Relaxed structures: Au7Zn

A uniaxial stress strained Au7Zn along [010]. Positive strain is tensile. Indices refer to the conventional cell of the ordered crystal (P2/m). On the cubic axes of the simpler crystal in which Zn and Au aren't told apart, [010] is of the type <110>. The atoms and the rest of the lattice relaxed, so that the only stress is the imposed one.

Au7Zn (P2/m), -1.5% uniaxial strain along [010], relaxed in PBEsol (VASP):
{"group": "P2/m", "cell": {"a": 4.97, "b": 2.876, "c": 9.469, "beta": 100.77}, "sites": [["Au", "1b", 0, 0.5, 0], ["Au", "1c", 0, 0, 0.5], ["Au", "1h", 0.5, 0.5, 0.5], ["Au", "2m", 0.2464, 0, 0.2481], ["Au", "2n", 0.2642, 0.5, 0.7625], ["Zn", "1d", 0.5, 0, 0]]}

Au7Zn (P2/m), -0.75% uniaxial strain along [010], relaxed in PBEsol (VASP):
{"group": "P2/m", "cell": {"a": 4.943, "b": 2.898, "c": 9.47, "beta": 101.01}, "sites": [["Au", "1b", 0, 0.5, 0], ["Au", "1c", 0, 0, 0.5], ["Au", "1h", 0.5, 0.5, 0.5], ["Au", "2m", 0.2466, 0, 0.248], ["Au", "2n", 0.2639, 0.5, 0.7625], ["Zn", "1d", 0.5, 0, 0]]}

Au7Zn (P2/m), +0.75% uniaxial strain along [010], relaxed in PBEsol (VASP):
{"group": "P2/m", "cell": {"a": 4.901, "b": 2.942, "c": 9.452, "beta": 101.55}, "sites": [["Au", "1b", 0, 0.5, 0], ["Au", "1c", 0, 0, 0.5], ["Au", "1h", 0.5, 0.5, 0.5], ["Au", "2m", 0.2469, 0, 0.2479], ["Au", "2n", 0.2636, 0.5, 0.7622], ["Zn", "1d", 0.5, 0, 0]]}

Au7Zn (P2/m), +1.5% uniaxial strain along [010], relaxed in PBEsol (VASP):
{"group": "P2/m", "cell": {"a": 4.881, "b": 2.964, "c": 9.437, "beta": 101.8}, "sites": [["Au", "1b", 0, 0.5, 0], ["Au", "1c", 0, 0, 0.5], ["Au", "1h", 0.5, 0.5, 0.5], ["Au", "2m", 0.247, 0, 0.2478], ["Au", "2n", 0.2634, 0.5, 0.762], ["Zn", "1d", 0.5, 0, 0]]}

Au7Zn (P2/m), +1.5% uniaxial strain along [010], other dimensions held, relaxed in PBEsol (VASP):
{"group": "P2/m", "cell": {"a": 4.922, "b": 2.964, "c": 9.459, "beta": 101.3}, "sites": [["Au", "1b", 0, 0.5, 0], ["Au", "1c", 0, 0, 0.5], ["Au", "1h", 0.5, 0.5, 0.5], ["Au", "2m", 0.247, 0, 0.2476], ["Au", "2n", 0.2635, 0.5, 0.762], ["Zn", "1d", 0.5, 0, 0]]}
